Relaxed structures: Ga6Al2AsSb7

The amount of Sn in Ga6Al2AsSb7 was varied, by putting it in place of one Sb atom (site 2 of 7) in cells of 32 and 16 atoms. In each cell the atoms and the lattice relaxed.

Ga6Al2AsSb7 (Cm), relaxed in PBEsol:
{"group": "Cm", "cell": {"a": 29.117, "b": 4.279, "c": 7.396, "beta": 104.7}, "sites": [["Al", "2a", 0.1256, 0, 0.7899], ["Al", "2a", 0.3718, 0.5, 0.5535], ["As", "2a", 0.344, 0, 0.6767], ["Ga", "2a", 0.0009, 0.5, 0.8343], ["Ga", "2a", 0.1262, 0.5, 0.2966], ["Ga", "2a", 0.2502, 0.5, 0.0826], ["Ga", "2a", 0.2554, 0, 0.588], ["Ga", "2a", 0.3727, 0, 0.0253], ["Ga", "2a", 0.4977, 0.5, 0.3313], ["Sb", "2a", 0.0921, 0, 0.4238], ["Sb", "2a", 0.0946, 0.5, 0.9304], ["Sb", "2a", 0.22, 0, 0.8825], ["Sb", "2a", 0.2208, 0.5, 0.3902], ["Sb", "2a", 0.3436, 0.5, 0.1764], ["Sb", "2a", 0.4669, 0, 0.1305], ["Sb", "2a", 0.467, 0.5, 0.6378]]}

Ga6Al2AsSb7 (Cm), relaxed in HSE06:
{"group": "Cm", "cell": {"a": 29.238, "b": 4.296, "c": 7.431, "beta": 104.71}, "sites": [["Al", "2a", 0.1281, 0, 0.4472], ["Al", "2a", 0.3744, 0.5, 0.2096], ["As", "2a", 0.156, 0.5, 0.3233], ["Ga", "2a", 0.002, 0, 0.6684], ["Ga", "2a", 0.1272, 0.5, 0.9742], ["Ga", "2a", 0.2447, 0.5, 0.4118], ["Ga", "2a", 0.2498, 0, 0.9173], ["Ga", "2a", 0.3739, 0, 0.7041], ["Ga", "2a", 0.4994, 0, 0.1661], ["Sb", "2a", 0.0329, 0.5, 0.8691], ["Sb", "2a", 0.0331, 0, 0.3628], ["Sb", "2a", 0.1564, 0, 0.8235], ["Sb", "2a", 0.2792, 0, 0.6098], ["Sb", "2a", 0.2801, 0.5, 0.1171], ["Sb", "2a", 0.4055, 0, 0.0706], ["Sb", "2a", 0.4075, 0.5, 0.5752]]}

Sn substituting for Sb (site 2 of 7) in Ga6Al2AsSb7 (Cm), 7.14% Sn, relaxed in r2SCAN:
32
Lattice="-0.0047 -8.5415 0.0121 1.8857 4.2819 -7.1902 12.7873 2.1322 7.1913" pbc="T T T"
Ga 1.59 -2.137 -5.98
Ga 1.591 2.151 -5.987
Sb 4.162 -2.134 -5.333
Sb 4.162 2.151 -5.338
Al 4.726 -4.255 -3.858
Al 4.687 0.01 -3.863
Sb 7.27 0.012 -3.175
Sb 7.297 4.282 -3.19
Sn 3.138 -4.27 -1.752
Sb 3.153 0.001 -1.698
Ga 7.65 0.008 -0.55
Ga 7.631 -4.27 -0.542
Ga 3.787 -6.355 -0.314
Ga 3.8 -2.174 -0.319
As 10.065 0.007 0.082
As 10.057 4.271 0.076
Sb 6.368 -2.119 0.388
Sb 6.361 2.131 0.38
Al 10.547 -2.133 1.368
Al 10.559 2.141 1.373
Sb 13.143 2.141 2.144
Sb 13.114 -2.13 2.15
Ga 6.57 -6.401 3.019
Ga 6.58 -2.144 3.018
Sb 9.126 -2.143 3.681
Sb 9.119 2.136 3.669
Ga 13.403 -2.137 4.795
Ga 13.367 2.132 4.791
Ga 9.589 -4.28 5.198
Ga 9.578 0.003 5.188
Sb 12.174 -4.262 5.787
Sb 12.168 -0.009 5.778

Sn substituting for Sb (site 2 of 7) in Ga6Al2AsSb7 (Cm), 7.14% Sn, relaxed in PBEsol:
32
Lattice="-0.0043 -8.5201 0.0103 1.8775 4.2696 -7.1598 12.7311 2.1278 7.1619" pbc="T T T"
Ga 1.59 -2.133 -5.952
Ga 1.59 2.145 -5.96
Sb 4.152 -2.132 -5.315
Sb 4.153 2.145 -5.322
Al 4.704 -4.249 -3.84
Al 4.661 0.009 -3.845
Sb 7.236 0.011 -3.159
Sb 7.267 4.269 -3.174
Sn 3.114 -4.258 -1.746
Sb 3.135 0.001 -1.683
Ga 7.596 -4.26 -0.537
Ga 7.618 0.008 -0.545
Ga 3.772 -6.337 -0.325
Ga 3.788 -2.173 -0.331
As 10.023 0.007 0.083
As 10.012 4.259 0.078
Sb 6.342 -2.112 0.384
Sb 6.332 2.124 0.376
Al 10.5 -2.128 1.361
Al 10.515 2.135 1.369
Sb 13.06 -2.125 2.138
Sb 13.091 2.135 2.136
Ga 6.537 -6.383 3.004
Ga 6.552 -2.14 3.006
Sb 9.091 -2.138 3.668
Sb 9.08 2.132 3.655
Ga 13.332 -2.129 4.773
Ga 13.304 2.128 4.773
Ga 9.546 -4.27 5.176
Ga 9.532 0.005 5.167
Sb 12.12 -4.251 5.763
Sb 12.11 -0.007 5.755

Sn substituting for Sb (site 2 of 7) in Ga6Al2AsSb7 (Cm), 7.14% Sn, relaxed in HSE06:
32
Lattice="-0.0006 -8.56 0.0004 1.884 4.2805 -7.1765 12.8022 2.1406 7.1901" pbc="T T T"
Ga 1.588 -2.149 -5.975
Ga 1.588 2.149 -5.978
Sb 4.164 -2.147 -5.322
Sb 4.164 2.147 -5.324
Al 4.739 -4.281 -3.857
Al 4.695 0.001 -3.858
Sb 7.278 0.002 -3.172
Sb 7.305 4.279 -3.181
Sn 3.133 -4.278 -1.753
Sb 3.156 -0.001 -1.696
Ga 7.641 -4.282 -0.545
Ga 7.66 0.003 -0.548
Ga 3.802 -6.379 -0.327
Ga 3.81 -2.179 -0.325
As 10.079 0.004 0.089
As 10.067 4.278 0.089
Sb 6.381 -2.128 0.383
Sb 6.374 2.13 0.379
Al 10.559 -2.141 1.372
Al 10.57 2.143 1.383
Sb 13.13 -2.14 2.146
Sb 13.157 2.141 2.147
Ga 6.577 -6.413 3.008
Ga 6.588 -2.148 3.012
Sb 9.138 -2.144 3.678
Sb 9.127 2.145 3.671
Ga 13.408 -2.137 4.79
Ga 13.379 2.138 4.794
Ga 9.601 -4.286 5.187
Ga 9.587 0.007 5.182
Sb 12.192 -4.272 5.776
Sb 12.182 -0.006 5.774

Sn substituting for Sb (site 2 of 7) in Ga6Al2AsSb7 (Cm), 14.3% Sn, relaxed in r2SCAN:
16
Lattice="0 -4.2588 0 -1.8816 0 7.1636 -12.8661 2.1295 -7.1979" pbc="T T T"
Ga -13.171 0 -6.006
Sb -10.588 0 -5.358
Al -10.003 -2.129 -3.89
Sb -7.427 -2.129 -3.2
Sn -11.609 -2.129 -1.767
Ga -7.062 -2.129 -0.57
Ga -10.898 0 -0.346
As -4.644 -2.129 0.064
Sb -8.344 0 0.368
Al -4.136 0 1.35
Sb -1.558 0 2.134
Ga -8.111 0 2.991
Sb -5.569 0 3.651
Ga -1.278 0 4.779
Ga -5.106 -2.129 5.169
Sb -2.519 -2.129 5.745

Sn substituting for Sb (site 2 of 7) in Ga6Al2AsSb7 (Cm), 14.3% Sn, relaxed in PBEsol:
16
Lattice="0 -4.2449 0 -1.8734 0 7.1318 -12.8217 2.1225 -7.1691" pbc="T T T"
Ga -13.117 0 -5.98
Sb -10.545 0 -5.343
Al -9.973 -2.122 -3.869
Sb -7.403 -2.122 -3.187
Sn -11.578 -2.122 -1.756
Ga -7.037 -2.122 -0.568
Ga -10.855 0 -0.355
As -4.63 -2.122 0.063
Sb -8.314 0 0.364
Al -4.118 0 1.341
Sb -1.549 0 2.122
Ga -8.08 0 2.978
Sb -5.544 0 3.634
Ga -1.28 0 4.757
Ga -5.089 -2.122 5.146
Sb -2.513 -2.122 5.72

Sn substituting for Sb (site 2 of 7) in Ga6Al2AsSb7 (Cm), 14.3% Sn, relaxed in HSE06:
16
Lattice="0 -4.2607 0 -1.8833 0 7.176 -12.8767 2.1304 -7.2102" pbc="T T T"
Ga -13.187 0 -6.016
Sb -10.6 0 -5.36
Al -10.002 -2.13 -3.902
Sb -7.431 -2.13 -3.204
Sn -11.628 -2.13 -1.787
Ga -7.069 -2.13 -0.572
Ga -10.895 0 -0.332
As -4.647 -2.13 0.065
Sb -8.339 0 0.375
Al -4.141 0 1.355
Sb -1.564 0 2.134
Ga -8.117 0 3
Sb -5.569 0 3.656
Ga -1.297 0 4.78
Ga -5.11 -2.13 5.175
Sb -2.522 -2.13 5.756
